Crystal record: Ru3PtNiAl5 (P4mm)

This crystal was built from Ru3IrNiAl5 (P4mm; itself made from RuAl by substitution) by replacing Ir by Pt.

Structure relaxed by r2SCAN in our DFT code. Relaxed separately: the hybrid HSE06 (our DFT code), PBEsol (our DFT code) and the machine-learned potential SevenNet-l3i5.

Computing times, on virtual CPUs of a shared AMD EPYC server
Method | k-points | One run
r2SCAN (our DFT code) | 10×10×2 | 68 s on 1 CPU
PBEsol (our DFT code) | 10×10×2 | 41 s on 1 CPU
OFR2 (VASP) | 10×10×2 | not given
r2SCAN+rVV10 (our DFT code) | 10×10×2 | 53 s on 1 CPU
HSE06 (our DFT code) | 10×10×2 | 2.2 min on 4 CPUs
SevenNet-l3i5 | n/a | under 1 s on 1 CPU
One run is the wall time to compute the 10-atom cell from scratch, at fixed geometry with those k-points, plus any analysis of its bands, orbitals and charges, which differs between methods.

The properties listed below are for a state with no moment on Ni. HSE06 tends to make a metal's bands too wide and its moments too large, so a GGA is often nearer to measurement. The density of states is a broadened average over interpolated bands, and can be 20% or more from the value at the Fermi level itself.

The crystal is tetragonal (P4mm). Its primitive cell in fractional coordinates:
a, b, c = 3.004, 3.004, 14.597 Å; α, β, γ = 90°, 90°, 90°
Al 0 0 0.004
Al 0 0 0.8124
Al 0 0 0.591
Al 0 0 0.3948
Al 0 0 0.1977
Ni 0.5 0.5 0.0998
Ru 0.5 0.5 0.9071
Ru 0.5 0.5 0.498
Ru 0.5 0.5 0.2927
Pt 0.5 0.5 0.7024

Property | r2SCAN | HSE06 | PBEsol | SevenNet-l3i5
Formation energy (eV/atom) | −0.835 | −0.967 | −0.763 | −0.779
Volume per atom (Å³) | 13.17 | 13.09 | 13.10 | 13.55
Bulk modulus (GPa) | 207 | n/a | 205 | 182
Density of states at E_F (states/eV per atom) | 0.38 | 0.22 | 0.43 | n/a
Shear modulus (GPa) | 106 | n/a | 102 | 46
Debye temperature from elasticity (K) | 490 | n/a | 481 | 330
Highest phonon at Γ (cm⁻¹) | n/a | n/a | 379 | 373

It has no band gap in r2SCAN. It has none in HSE06 either.

At 0 K, PBEsol finds no imaginary vibration at the zone centre.